Relaxed structures: CaTe

Biaxial strain was applied to CaTe in the (001) plane. Positive strain is tensile. The atoms and the rest of the lattice relaxed, so that the only stress is the imposed one.

CaTe (Fm-3m), relaxed in PBEsol (VASP):
{"group": "Fm-3m", "cell": {"a": 6.3}, "sites": [["Ca", "4a", 0, 0, 0], ["Te", "4b", 0, 0, 0.5]]}

CaTe (Fm-3m), relaxed in PBEsol+D3(BJ) (GPAW):
{"group": "Fm-3m", "cell": {"a": 6.197}, "sites": [["Ca", "4a", 0, 0, 0], ["Te", "4b", 0, 0, 0.5]]}

CaTe (Fm-3m), -1.2% biaxial strain in the (001) plane, relaxed in PBEsol (VASP):
{"group": "I4/mmm", "cell": {"a": 4.401, "c": 6.322}, "sites": [["Ca", "2a", 0, 0, 0], ["Te", "2b", 0, 0, 0.5]]}

CaTe (Fm-3m), -1.2% biaxial strain in the (001) plane, relaxed in PBEsol+D3(BJ) (GPAW):
{"group": "I4/mmm", "cell": {"a": 4.329, "c": 6.212}, "sites": [["Ca", "2a", 0, 0, 0], ["Te", "2b", 0, 0, 0.5]]}

CaTe (Fm-3m), -2.4% biaxial strain in the (001) plane, relaxed in PBEsol (VASP):
{"group": "I4/mmm", "cell": {"a": 4.348, "c": 6.344}, "sites": [["Ca", "2a", 0, 0, 0], ["Te", "2b", 0, 0, 0.5]]}

CaTe (Fm-3m), -2.4% biaxial strain in the (001) plane, relaxed in PBEsol+D3(BJ) (GPAW):
{"group": "I4/mmm", "cell": {"a": 4.277, "c": 6.227}, "sites": [["Ca", "2a", 0, 0, 0], ["Te", "2b", 0, 0, 0.5]]}

CaTe (Fm-3m), -3.6% biaxial strain in the (001) plane, relaxed in PBEsol (VASP):
{"group": "I4/mmm", "cell": {"a": 4.294, "c": 6.367}, "sites": [["Ca", "2a", 0, 0, 0], ["Te", "2b", 0, 0, 0.5]]}

CaTe (Fm-3m), -3.6% biaxial strain in the (001) plane, relaxed in PBEsol+D3(BJ) (GPAW):
{"group": "I4/mmm", "cell": {"a": 4.224, "c": 6.241}, "sites": [["Ca", "2a", 0, 0, 0], ["Te", "2b", 0, 0, 0.5]]}

CaTe (Fm-3m), -3.6% biaxial strain in the (001) plane, other dimensions held, relaxed in PBEsol (VASP):
{"group": "I4/mmm", "cell": {"a": 4.294, "c": 6.3}, "sites": [["Ca", "2a", 0, 0, 0], ["Te", "2b", 0, 0, 0.5]]}

CaTe (Fm-3m), -3.6% biaxial strain in the (001) plane, other dimensions held, relaxed in PBEsol+D3(BJ) (GPAW):
{"group": "I4/mmm", "cell": {"a": 4.224, "c": 6.197}, "sites": [["Ca", "2a", 0, 0, 0], ["Te", "2b", 0, 0, 0.5]]}
